Relaxed structures: HfNbS4

One point defect at a time was put into HfNbS4: S vacancy (next to 3 Hf); S vacancy (next to 3 Nb); Nb vacancy. The perfect cell has 24 atoms. Its lattice was held, and the atoms relaxed.

A neutral S vacancy (next to 3 Hf) in HfNbS4 (P-3m1), 24-atom cell, relaxed in PBE+D3(BJ):
{"group": "P3m1", "cell": {"a": 6.94, "c": 11.479}, "sites": [["Hf", "1a", 0, 0, 0.4996], ["Hf", "3d", 0.5001, 0.0002, 0.5012], ["Nb", "1a", 0, 0, 0.0024], ["Nb", "3d", 0.5001, 0.0001, 0.9993], ["S", "1b", "1/3", "2/3", 0.8697], ["S", "1c", "2/3", "1/3", 0.1285], ["S", "1c", "2/3", "1/3", 0.6318], ["S", "3d", 0.1668, 0.3335, 0.6315], ["S", "3d", 0.1681, 0.3361, 0.1303], ["S", "3d", 0.3315, 0.1657, 0.8703], ["S", "3d", 0.336, 0.168, 0.3675]]}

A neutral S vacancy (next to 3 Nb) in HfNbS4 (P-3m1), 24-atom cell, relaxed in PBE+D3(BJ):
{"group": "P3m1", "cell": {"a": 6.94, "c": 11.479}, "sites": [["Hf", "1b", "1/3", "2/3", 0.497], ["Hf", "3d", 0.3335, 0.1667, 0.5003], ["Nb", "1b", "1/3", "2/3", 0.9997], ["Nb", "3d", 0.392, 0.196, 0.9932], ["S", "1a", 0, 0, 0.6325], ["S", "1c", "2/3", "1/3", 0.368], ["S", "1c", "2/3", "1/3", 0.845], ["S", "3d", 0.0008, 0.5004, 0.1339], ["S", "3d", 0.0024, 0.5012, 0.6312], ["S", "3d", 0.1616, 0.3231, 0.8837], ["S", "3d", 0.1658, 0.3316, 0.3671]]}

A neutral Nb vacancy in HfNbS4 (P-3m1), 24-atom cell, relaxed in PBE+D3(BJ):
{"group": "P321", "cell": {"a": 6.94, "c": 11.479}, "sites": [["Hf", "1a", 0, 0, 0], ["Hf", "3e", 0, 0.4999, 0], ["Nb", "3f", 0, 0.5261, 0.5], ["S", "2d", "1/3", "2/3", 0.3709], ["S", "2d", "1/3", "2/3", 0.8676], ["S", "6g", 0.1661, 0.833, 0.1323], ["S", "6g", 0.1675, 0.829, 0.6232]]}
